Crystal record: Ba3CaMg (Cmcm)

The starting structure is a calculated one from the Alexandria database (agm005818119).

Method
Our DFT code relaxed the cell in r2SCAN, with our DFT code's soft PAW datasets, plane waves to 500 eV, Gaussian smearing of 0.1 eV. That geometry also served for the hybrid HSE06 (our DFT code). A copy was also relaxed with PBEsol (our DFT code) and the machine-learned potential PET-MAD-S 1.6.

Computing times, on virtual CPUs of a shared AMD EPYC server
Method | k-points | One run
r2SCAN (our DFT code) | 5×5×5 | 1.7 min on 1 CPU
r2SCAN (VASP) | 5×5×5 | not given
PBEsol (our DFT code) | 5×5×5 | 64 s on 1 CPU
OFR2 (VASP) | 5×5×5 | not given
r2SCAN+SOC (our DFT code) | 5×5×5 | 93 s on 6 CPUs
HSE06 (our DFT code) | 5×5×5 | 1.9 min on 8 CPUs
HSEsol (our DFT code) | 5×5×5 | 2.5 min on 8 CPUs
PET-MAD-S 1.6 | n/a | under 1 s on 1 CPU
One run is the wall time to compute the 10-atom cell from scratch, at fixed geometry with those k-points, plus any analysis of its bands, orbitals and charges, which differs between methods.

HSE06 tends to make a metal's bands too wide and its moments too large, so a GGA is often nearer to measurement. The density of states is a broadened average over interpolated bands, and can be 20% or more from the value at the Fermi level itself.

Structure
data_Ba3CaMg
_symmetry_space_group_name_H-M 'Cmcm'
_symmetry_Int_Tables_number 63
_cell_length_a 6.444
_cell_length_b 25.016
_cell_length_c 6.413
_cell_angle_alpha 90
_cell_angle_beta 90
_cell_angle_gamma 90
loop_
_atom_site_label
_atom_site_fract_x
_atom_site_fract_y
_atom_site_fract_z
Mg1 0 0.3397 0.25
Ca1 0 0.1578 0.25
Ba1 0 0.0651 0.75
Ba2 0 0.7498 0.25
Ba3 0 0.5671 0.25

Stability
At 0 K, PBEsol finds no imaginary vibration at the zone centre. In r2SCAN it is unstable against its elements.

Properties
Property | r2SCAN | HSE06 | PBEsol | PET-MAD-S 1.6
Formation energy (eV/atom) | 0.041 | n/a | 0.026 | 0.023
Volume per atom (Å³) | 51.69 | n/a | 47.13 | 50.16
Bulk modulus (GPa) | n/a | n/a | 12 | 10
Density of states at E_F (states/eV per atom) | 1.44 | 1.16 | 1.56 | n/a
Shear modulus (GPa) | n/a | n/a | 6 | 6
Debye temperature from elasticity (K) | n/a | n/a | 123 | 120
Highest phonon at Γ (cm⁻¹) | n/a | n/a | 138 | 133

It has no band gap in r2SCAN. It has none in HSE06 or HSEsol either.